Relaxed structures: La2IrNi4Sb3

One point defect at a time was put into La2IrNi4Sb3: Ni vacancy (site 1 of 3); Ni-on-Sb antisite (4-fold site); La vacancy. The perfect cell has 30 atoms. Its lattice was held, and the atoms relaxed.

La2IrNi4Sb3 (P-4m2), relaxed in PBEsol:
{"group": "P-4m2", "cell": {"a": 4.288, "c": 10.194}, "sites": [["Ir", "1c", 0.5, 0.5, 0.5], ["La", "2g", 0, 0.5, 0.7463], ["Ni", "1a", 0, 0, 0], ["Ni", "1b", 0.5, 0.5, 0], ["Ni", "2g", 0, 0.5, 0.3715], ["Sb", "1d", 0, 0, 0.5], ["Sb", "2g", 0, 0.5, 0.1273]]}

A neutral Ni vacancy (site 1 of 3) in La2IrNi4Sb3 (P-4m2), 30-atom cell, relaxed in r2SCAN:
{"group": "C222", "cell": {"a": 6.135, "b": 18.406, "c": 10.231}, "sites": [["Ir", "2c", 0, 0.5, 0.5], ["Ir", "4h", 0, 0.1616, 0.5], ["La", "4k", 0.25, 0.25, 0.7437], ["La", "8l", 0.2483, 0.418, 0.2491], ["Ni", "2b", 0, 0.5, 0], ["Ni", "4g", 0, 0.1705, 0], ["Ni", "4g", 0, 0.3301, 0], ["Ni", "4k", 0.25, 0.25, 0.3816], ["Ni", "8l", 0.2498, 0.4178, 0.632], ["Sb", "2d", 0, 0, 0.5], ["Sb", "4h", 0, 0.3374, 0.5], ["Sb", "4k", 0.25, 0.25, 0.133], ["Sb", "8l", 0.2454, 0.0837, 0.8797]]}

A neutral Ni vacancy (site 1 of 3) in La2IrNi4Sb3 (P-4m2), 30-atom cell, relaxed in PBEsol:
{"group": "C222", "cell": {"a": 6.063, "b": 18.19, "c": 10.194}, "sites": [["Ir", "2c", 0, 0.5, 0.5], ["Ir", "4h", 0, 0.1605, 0.5], ["La", "4k", 0.25, 0.25, 0.7418], ["La", "8l", 0.2459, 0.4182, 0.2501], ["Ni", "2b", 0, 0.5, 0], ["Ni", "4g", 0, 0.1722, 0], ["Ni", "4g", 0, 0.3299, 0], ["Ni", "4k", 0.25, 0.25, 0.3821], ["Ni", "8l", 0.2489, 0.0819, 0.6369], ["Sb", "2d", 0, 0, 0.5], ["Sb", "4h", 0, 0.3387, 0.5], ["Sb", "4k", 0.25, 0.25, 0.1358], ["Sb", "8l", 0.2407, 0.0829, 0.8823]]}

A neutral Ni-on-Sb antisite (4-fold site) in La2IrNi4Sb3 (P-4m2), 30-atom cell, relaxed in r2SCAN:
{"group": "C222", "cell": {"a": 6.135, "b": 18.406, "c": 10.231}, "sites": [["Ir", "2c", 0, 0.5, 0.5], ["Ir", "4h", 0, 0.1454, 0.5], ["La", "4k", 0.25, 0.25, 0.7372], ["La", "8l", 0.2347, 0.0806, 0.2615], ["Ni", "2a", 0, 0, 0], ["Ni", "2b", 0, 0.5, 0], ["Ni", "2d", 0, 0, 0.5], ["Ni", "4g", 0, 0.172, 0], ["Ni", "4g", 0, 0.3275, 0], ["Ni", "4k", 0.25, 0.25, 0.3889], ["Ni", "8l", 0.239, 0.4226, 0.632], ["Sb", "4h", 0, 0.3373, 0.5], ["Sb", "4k", 0.25, 0.25, 0.1388], ["Sb", "8l", 0.2462, 0.4147, 0.8777]]}

A neutral Ni-on-Sb antisite (4-fold site) in La2IrNi4Sb3 (P-4m2), 30-atom cell, relaxed in PBEsol:
{"group": "C222", "cell": {"a": 6.063, "b": 18.19, "c": 10.194}, "sites": [["Ir", "2c", 0, 0.5, 0.5], ["Ir", "4h", 0, 0.1463, 0.5], ["La", "4k", 0.25, 0.25, 0.735], ["La", "8l", 0.2359, 0.08, 0.2603], ["Ni", "2a", 0, 0, 0], ["Ni", "2b", 0, 0.5, 0], ["Ni", "2d", 0, 0, 0.5], ["Ni", "4g", 0, 0.1732, 0], ["Ni", "4g", 0, 0.3261, 0], ["Ni", "4k", 0.25, 0.25, 0.3901], ["Ni", "8l", 0.2423, 0.4229, 0.6354], ["Sb", "4h", 0, 0.3391, 0.5], ["Sb", "4k", 0.25, 0.25, 0.142], ["Sb", "8l", 0.2463, 0.4139, 0.8786]]}

A neutral La vacancy in La2IrNi4Sb3 (P-4m2), 30-atom cell, relaxed in r2SCAN:
29
Lattice="4.3383 4.3383 0 -4.3383 8.6766 0 0 0 10.2313" pbc="T T T"
Ni 4.227 4.262 0.01
Ni 0.112 4.415 0.01
Ni -2.169 6.507 0.031
Ni 0 8.677 0.006
Sb -2.102 4.25 1.27
Sb -2.236 8.765 1.27
Sb 2.169 4.338 1.449
La -0.031 6.507 2.6
La 0.031 10.846 2.6
Ni -2.111 8.678 3.789
Ni 2.111 8.675 3.789
Ni 2.169 4.338 3.942
Sb 0.051 0.174 5.017
Sb -0.051 4.165 5.017
Ir -2.169 6.507 5.082
Sb 0 8.677 5.141
Ir 2.187 6.544 5.156
Ir -2.187 10.81 5.156
Ni 0 6.424 6.331
Ni 0 10.929 6.331
Ni 0 2.169 6.549
La 2.169 4.338 7.567
La 2.193 8.627 7.622
La -2.193 8.726 7.622
Sb -0.045 6.522 8.889
Sb 0.045 10.831 8.889
Sb 0 2.169 9.065
Ni 2.265 2.288 10.22
Ni 2.073 6.388 10.22

A neutral La vacancy in La2IrNi4Sb3 (P-4m2), 30-atom cell, relaxed in PBEsol:
29
Lattice="4.2875 4.2875 0 -4.2875 8.5751 0 0 0 10.1941" pbc="T T T"
Ni 4.179 4.202 0.005
Ni 0.109 4.373 0.005
Ni -2.144 6.431 0.04
Ni 0 8.575 0.011
Sb -2.07 4.189 1.265
Sb -2.218 8.673 1.265
Sb 2.144 4.288 1.45
La -0.039 6.439 2.598
La 0.039 10.711 2.598
Ni -2.079 8.585 3.751
Ni 2.079 8.566 3.751
Ni 2.144 4.288 3.912
Sb 0.057 0.169 5.001
Sb -0.057 4.119 5.001
Ir -2.144 6.431 5.051
Ir 2.16 6.462 5.137
Sb 0 8.575 5.134
Ir -2.16 10.688 5.137
Ni -0.004 6.343 6.331
Ni 0.004 10.807 6.331
Ni 0 2.144 6.55
La 2.144 4.288 7.54
La 2.169 8.522 7.595
La -2.169 8.628 7.595
Sb -0.053 6.454 8.844
Sb 0.053 10.696 8.844
Sb 0 2.144 9.039
Ni 2.247 2.263 10.174
Ni 2.04 6.312 10.174
